Crystal record: Hf2VS4Se2 (P3m1)

This crystal was built from Hf2TaS4Se2 (P3m1; itself made from HfS2 by substitution) by replacing Ta by V.

PBE+D3(BJ): plane-wave DFT (VASP), gave the structure

Computing times, on virtual CPUs of a shared server
Method | k-points | One run
PBE+D3(BJ) (VASP) | 10×10×2 | 4.1 min on 12 CPUs
One run is the wall time to compute the 9-atom cell from scratch, at fixed geometry with those k-points, plus any analysis of its bands, orbitals and charges, which differs between methods.

A machine-learned potential finds that this structure, once disturbed, distorts and gains at least 5 meV per atom. The density of states is a broadened average over interpolated bands, and can be 20% or more from the value at the Fermi level itself. The formation energy's elemental references include the S8 molecule. The spins were started parallel, and another order may lie lower.

Property | PBE+D3(BJ)
Formation energy (eV/atom) | −1.300
Spin moment per atom (μB) | 0.12
Volume per atom (Å³) | 20.78
Density of states at E_F (states/eV per atom) | 0.23

It has no band gap in PBE+D3(BJ), and the states at the Fermi level are mainly V d.

The crystal is trigonal (P3m1). Its primitive cell in JSON:
{"lattice_angstrom": [[3.5338, 0.0, 0.0], [-1.7669, 3.0604, 0.0], [0.0, 0.0, 17.2945]], "species": ["S", "S", "S", "S", "Se", "Se", "Hf", "Hf", "V"], "fractional": [[0.6667, 0.3333, 0.5759], [0.3333, 0.6667, 0.4167], [0.6667, 0.3333, 0.9103], [0.3333, 0.6667, 0.7474], [0.6667, 0.3333, 0.2561], [0.3333, 0.6667, 0.0922], [0.0, 0.0, 0.9947], [0.0, 0.0, 0.6616], [0.0, 0.0, 0.3452]]}